Relaxed structures: CsCdN3O6

One point defect at a time was put into CsCdN3O6: N vacancy; N interstitial. The perfect cell has 33 atoms. Its lattice was held, and the atoms relaxed.

CsCdN3O6 (R3), relaxed in HSE06:
{"group": "R3", "cell": {"a": 7.821, "c": 9.501}, "sites": [["Cd", "3a", 0, 0, 0.4635], ["Cs", "3a", 0, 0, 0.9995], ["N", "9b", 0.181, 0.3865, 0.3057], ["O", "9b", 0.0165, 0.2366, 0.2893], ["O", "9b", 0.1041, 0.7207, 0.405]]}

CsCdN3O6 (R3), relaxed in r2SCAN:
{"group": "R3", "cell": {"a": 7.729, "c": 9.398}, "sites": [["Cd", "3a", 0, 0, 0.4636], ["Cs", "3a", 0, 0, 0.0002], ["N", "9b", 0.1775, 0.3869, 0.306], ["O", "9b", 0.0099, 0.2346, 0.2855], ["O", "9b", 0.1045, 0.7257, 0.4082]]}

CsCdN3O6 (R3), relaxed in r2SCAN+rVV10:
{"group": "R3", "cell": {"a": 7.654, "c": 9.292}, "sites": [["Cd", "3a", 0, 0, 0.4634], ["Cs", "3a", 0, 0, 0.0009], ["N", "9b", 0.1769, 0.3881, 0.306], ["O", "9b", 0.0078, 0.2345, 0.2843], ["O", "9b", 0.1044, 0.7257, 0.4093]]}

A neutral N vacancy in CsCdN3O6 (R3), 33-atom cell, spin-polarized, relaxed in HSE06:
32
Lattice="-7.821 0 0 -3.9105 -6.7732 0 0 0 9.5013" pbc="T T T"
O -6.552 -2.922 0.635
O -7.166 -6.445 0.706
O -9.858 -4.188 0.712
Cd -3.913 -2.289 1.279
O -6.014 -0.141 2.742
O -4.658 -5.23 2.83
O -0.968 -1.551 2.758
N -2.191 -1.421 2.928
N -5.487 -1.251 2.909
N -3.974 -4.198 2.955
Cs -7.777 -4.512 3.204
O -3.172 -4.183 3.878
O -5.89 -1.907 3.865
O -2.532 -0.74 3.889
Cd -7.801 -0.114 4.47
O -8.776 -6.01 5.865
O -5.956 -4.571 5.897
N -9.997 -5.926 6.077
N -5.494 -5.699 6.112
O -8.403 -2.798 6.174
O -7.708 -1.698 6.244
Cs -3.793 -2.262 6.331
O -10.33 -5.23 7.03
O -5.988 -6.305 7.065
Cd -7.813 -4.567 7.581
O -4.937 -3.724 9.064
O -4.723 -0.684 9.102
N -6.165 -3.577 9.178
O -2.142 -2.386 9.152
N -7.944 -6.434 9.262
N -9.432 -3.504 9.292
Cs -0.037 -0.021 9.463

A neutral N vacancy in CsCdN3O6 (R3), 33-atom cell, spin-polarized, relaxed in PBEsol:
32
Lattice="-7.7157 0 0 -3.8578 -6.682 0 0 0 9.3728" pbc="T T T"
O -7.069 -6.359 0.724
O -9.712 -4.133 0.729
O -6.443 -2.884 0.658
Cd -3.862 -2.257 1.277
O -4.649 -5.154 2.741
O -0.932 -1.55 2.687
O -5.932 -0.101 2.686
N -3.947 -4.125 2.905
N -2.165 -1.424 2.883
N -5.398 -1.218 2.877
Cs -7.68 -4.443 3.179
O -3.144 -4.147 3.847
O -5.811 -1.873 3.846
O -2.498 -0.727 3.854
Cd -7.706 -0.087 4.414
O -8.641 -5.973 5.763
O -5.866 -4.47 5.806
N -9.871 -5.884 5.995
N -5.395 -5.608 6.025
O -8.327 -2.789 6.056
Cs -3.717 -2.235 6.248
O -7.643 -1.665 6.168
O -5.893 -6.229 6.984
O -10.197 -5.169 6.957
Cd -7.715 -4.508 7.497
O -4.836 -3.698 8.907
N -6.073 -3.541 9.048
O -2.094 -2.32 9.007
O -4.69 -0.683 8.954
N -7.852 -6.334 9.137
N -9.271 -3.447 9.17
Cs -0.032 -0.02 9.338

A neutral N vacancy in CsCdN3O6 (R3), 33-atom cell, spin-polarized, relaxed in r2SCAN:
32
Lattice="-7.729 0 0 -3.8645 -6.6935 0 0 0 9.3981" pbc="T T T"
O -7.091 -6.389 0.727
O -9.74 -4.121 0.734
O -6.422 -2.903 0.672
Cd -3.869 -2.267 1.268
O -4.661 -5.177 2.747
O -0.929 -1.551 2.681
O -5.945 -0.09 2.686
N -3.962 -4.147 2.916
N -2.159 -1.426 2.889
N -5.411 -1.206 2.884
Cs -7.694 -4.451 3.188
O -3.167 -4.179 3.863
O -5.835 -1.848 3.856
O -2.475 -0.733 3.868
Cd -7.719 -0.096 4.416
O -8.651 -5.978 5.778
O -5.885 -4.48 5.826
N -9.878 -5.884 6.013
N -5.413 -5.616 6.048
O -8.344 -2.785 6.072
O -7.651 -1.665 6.193
Cs -3.745 -2.234 6.271
O -5.917 -6.227 7.009
O -10.19 -5.164 6.975
Cd -7.73 -4.514 7.504
O -4.837 -3.712 8.924
O -2.101 -2.321 9.027
O -4.699 -0.696 8.98
N -6.071 -3.552 9.076
N -7.871 -6.357 9.165
N -9.293 -3.445 9.196
Cs -0.025 -0.024 9.361

A neutral N vacancy in CsCdN3O6 (R3), 33-atom cell, spin-polarized, relaxed in r2SCAN+rVV10:
32
Lattice="-7.6537 0 0 -3.8269 -6.6283 0 0 0 9.2917" pbc="T T T"
O -7.019 -6.325 0.73
O -9.638 -4.08 0.736
O -6.352 -2.877 0.679
Cd -3.831 -2.246 1.253
O -0.912 -1.544 2.639
O -5.882 -0.072 2.644
O -4.634 -5.128 2.693
N -3.934 -4.103 2.881
N -2.14 -1.42 2.855
N -5.35 -1.186 2.853
Cs -7.621 -4.406 3.161
O -3.143 -4.149 3.833
O -5.783 -1.825 3.826
O -2.451 -0.723 3.834
Cd -7.645 -0.092 4.367
O -8.561 -5.934 5.708
O -5.822 -4.423 5.755
N -9.788 -5.837 5.947
N -5.349 -5.559 5.978
O -8.281 -2.764 5.979
O -7.585 -1.648 6.14
Cs -3.714 -2.211 6.205
O -5.854 -6.173 6.936
O -10.097 -5.109 6.905
Cd -7.656 -4.463 7.416
O -4.779 -3.691 8.81
O -2.073 -2.286 8.912
O -4.664 -0.69 8.868
N -6.011 -3.524 8.971
N -7.8 -6.287 9.062
N -9.187 -3.407 9.091
Cs -0.02 -0.026 9.255

A neutral N interstitial in CsCdN3O6 (R3), 33-atom cell, spin-polarized, relaxed in HSE06:
34
Lattice="-7.821 0 0 -3.9105 -6.7732 0 0 0 9.5013" pbc="T T T"
N -6.748 -3.314 0.445
O -7.109 -6.511 0.634
O -9.931 -4.162 0.589
O -6.025 -2.794 1.294
Cd -3.733 -2.238 1.26
O -4.642 -5.15 2.725
O -0.893 -1.533 2.668
O -5.978 -0.009 2.738
N -3.93 -4.15 2.915
N -2.109 -1.408 2.877
N -5.367 -1.052 3.031
Cs -7.808 -4.54 3.192
O -2.43 -0.715 3.834
O -3.171 -4.198 3.877
O -5.816 -1.674 3.989
Cd -7.767 -0.017 4.368
O -8.79 -6.067 5.838
O -5.985 -4.669 5.784
O -8.569 -2.956 5.888
N -10.015 -5.965 6.031
N -5.451 -5.768 5.997
N -7.904 -1.91 6.043
Cs -3.846 -2.281 6.279
O -5.906 -6.423 6.93
O -10.353 -5.283 6.988
O -7.133 -1.89 6.988
Cd -7.827 -4.615 7.442
N -6.119 -3.875 8.888
O -4.887 -3.825 8.859
O -2.1 -2.38 8.999
N -9.479 -3.533 9.139
O -4.694 -0.738 9.065
N -7.911 -6.492 9.205
Cs -7.793 -0.014 9.467

A neutral N interstitial in CsCdN3O6 (R3), 33-atom cell, spin-polarized, relaxed in PBEsol:
34
Lattice="-7.7157 0 0 -3.8578 -6.682 0 0 0 9.3728" pbc="T T T"
N -6.68 -3.107 0.35
O -7.02 -6.4 0.636
O -9.751 -4.135 0.599
Cd -3.719 -2.252 1.222
O -5.979 -2.73 1.328
O -8.6 -1.538 2.627
O -9.744 -6.663 2.691
O -4.605 -5.096 2.685
N -2.116 -1.415 2.837
N -3.878 -4.089 2.879
N -5.277 -1.039 2.985
Cs -7.68 -4.471 3.119
O -3.107 -4.144 3.847
O -2.446 -0.711 3.8
O -5.735 -1.681 3.942
Cd -7.675 -0.022 4.315
O -8.648 -6.01 5.74
O -5.896 -4.592 5.692
O -8.467 -2.928 5.808
N -9.886 -5.913 5.941
N -5.358 -5.702 5.919
N -7.794 -1.878 5.975
Cs -3.799 -2.271 6.218
O -5.823 -6.365 6.86
O -10.234 -5.219 6.903
O -7.005 -1.846 6.919
Cd -7.716 -4.573 7.383
N -6.02 -3.767 8.751
O -4.765 -3.805 8.776
O -2.063 -2.343 8.844
O -4.662 -0.723 8.895
N -9.312 -3.5 9.001
N -7.821 -6.379 9.062
Cs -7.709 -0.014 9.362

A neutral N interstitial in CsCdN3O6 (R3), 33-atom cell, spin-polarized, relaxed in r2SCAN:
34
Lattice="-7.729 0 0 -3.8645 -6.6935 0 0 0 9.3981" pbc="T T T"
N -6.681 -3.18 0.371
O -9.78 -4.109 0.613
O -7.041 -6.427 0.653
Cd -3.702 -2.217 1.24
O -5.999 -2.701 1.295
O -8.596 -1.54 2.622
O -9.759 -6.677 2.687
O -4.635 -5.098 2.662
N -3.909 -4.099 2.881
N -2.091 -1.414 2.859
N -5.276 -1.032 2.997
Cs -7.704 -4.483 3.147
O -2.389 -0.707 3.831
O -3.147 -4.184 3.855
O -5.755 -1.67 3.946
Cd -7.682 -0.017 4.313
O -8.66 -6.03 5.742
O -5.915 -4.583 5.718
O -8.517 -2.936 5.792
N -5.371 -5.689 5.949
N -9.894 -5.934 5.957
N -7.832 -1.896 5.978
Cs -3.809 -2.268 6.229
O -5.851 -6.35 6.883
O -10.221 -5.241 6.927
O -7.053 -1.914 6.933
Cd -7.74 -4.563 7.372
N -5.98 -3.829 8.788
O -4.735 -3.782 8.832
O -2.07 -2.332 8.871
O -4.671 -0.72 8.929
N -9.346 -3.494 9.026
N -7.838 -6.388 9.101
Cs -7.714 -0.018 9.375

A neutral N interstitial in CsCdN3O6 (R3), 33-atom cell, spin-polarized, relaxed in r2SCAN+rVV10:
34
Lattice="-7.6537 0 0 -3.8269 -6.6283 0 0 0 9.2917" pbc="T T T"
N -6.622 -3.179 0.365
O -9.673 -4.078 0.614
O -6.973 -6.357 0.657
Cd -3.671 -2.183 1.223
O -5.968 -2.636 1.273
O -9.652 -6.606 2.648
O -4.609 -5.047 2.612
O -8.511 -1.534 2.587
N -3.884 -4.048 2.841
N -2.079 -1.407 2.834
N -5.203 -1.022 2.968
Cs -7.629 -4.435 3.114
O -3.119 -4.142 3.813
O -2.37 -0.697 3.806
O -5.696 -1.669 3.904
Cd -7.608 -0.017 4.256
O -8.57 -5.984 5.671
O -5.855 -4.527 5.651
O -8.456 -2.904 5.707
N -9.804 -5.891 5.886
N -5.308 -5.633 5.885
N -7.763 -1.873 5.911
Cs -3.776 -2.25 6.168
O -5.795 -6.299 6.811
O -10.135 -5.194 6.853
O -6.985 -1.916 6.869
Cd -7.666 -4.512 7.287
N -5.891 -3.821 8.696
O -4.647 -3.734 8.754
O -2.039 -2.299 8.764
O -4.639 -0.698 8.807
N -9.245 -3.463 8.917
N -7.768 -6.305 8.995
Cs -7.641 -0.019 9.275
